Tetragonal ZrGa2Al3 from first principles

ZrGa2Al3 was modelled from HfGa2Al3 (P-4m2) by replacing Hf by Zr.

How was it computed?
r2SCAN: meta-GGA DFT (our DFT code), gave the structure
HSE06: hybrid DFT (our DFT code), relaxed for itself
SevenNet-0: machine-learned potential, relaxed for itself
HISS: hybrid DFT (our DFT code), relaxed for itself

Computing times, on virtual CPUs of a shared AMD EPYC server
Method | k-points | One run
r2SCAN (our DFT code) | 9×9×6 | 41 s on 1 CPU
r2SCAN+SOC (our DFT code) | 9×9×6 | 95 s on 1 CPU
TM (VASP) | 9×9×6 | not given
HSE06 (our DFT code) | 7×7×5 | 60 s on 2 CPUs
HISS (our DFT code) | 7×7×5 | 62 s on 2 CPUs
SevenNet-0 | n/a | under 1 s on 1 CPU
One run is the wall time to compute the 6-atom cell from scratch, at fixed geometry with those k-points, plus any analysis of its bands, orbitals and charges, which differs between methods.

HSE06 tends to make a metal's bands too wide and its moments too large, so a GGA is often nearer to measurement. HISS tends to make a metal's bands too wide and its moments too large, so a GGA is often nearer to measurement. HISS is a doubly range-separated hybrid on PBE, with exact exchange only at middle range. The density of states is a broadened average over interpolated bands, and can be 20% or more from the value at the Fermi level itself.

Where are the atoms?
data_ZrGa2Al3
_symmetry_space_group_name_H-M 'P-4m2'
_symmetry_Int_Tables_number 115
_cell_length_a 4.029
_cell_length_b 4.029
_cell_length_c 6.655
_cell_angle_alpha 90
_cell_angle_beta 90
_cell_angle_gamma 90
loop_
_atom_site_label
_atom_site_fract_x
_atom_site_fract_y
_atom_site_fract_z
Al1 0.5 0.5 0
Al2 0.5 0 0.3188
Ga1 0 0.5 0.3027
Zr1 0 0 0

What does the calculation predict?
Formation energy (eV/atom): r2SCAN gives −0.276, HSE06 gives −0.297, SevenNet-0 gives −0.294
Volume per atom (Å³): r2SCAN gives 18.01, HSE06 gives 18.14, SevenNet-0 gives 18.11, HISS gives 17.98
Density of states at E_F (states/eV per atom): r2SCAN gives 0.36, HSE06 gives 0.26, HISS gives 0.23
Highest phonon at Γ (cm⁻¹): r2SCAN gives 323, HSE06 gives 337, SevenNet-0 gives 298, HISS gives 349

It has no band gap in r2SCAN, and the states at the Fermi level are mainly Zr d, Al p and Ga p. It has none in HSE06 or HISS either.

What is known of its stability?
At 0 K, r2SCAN finds no imaginary vibration at the zone centre, though PBEsol in our DFT code finds it unstable against strain.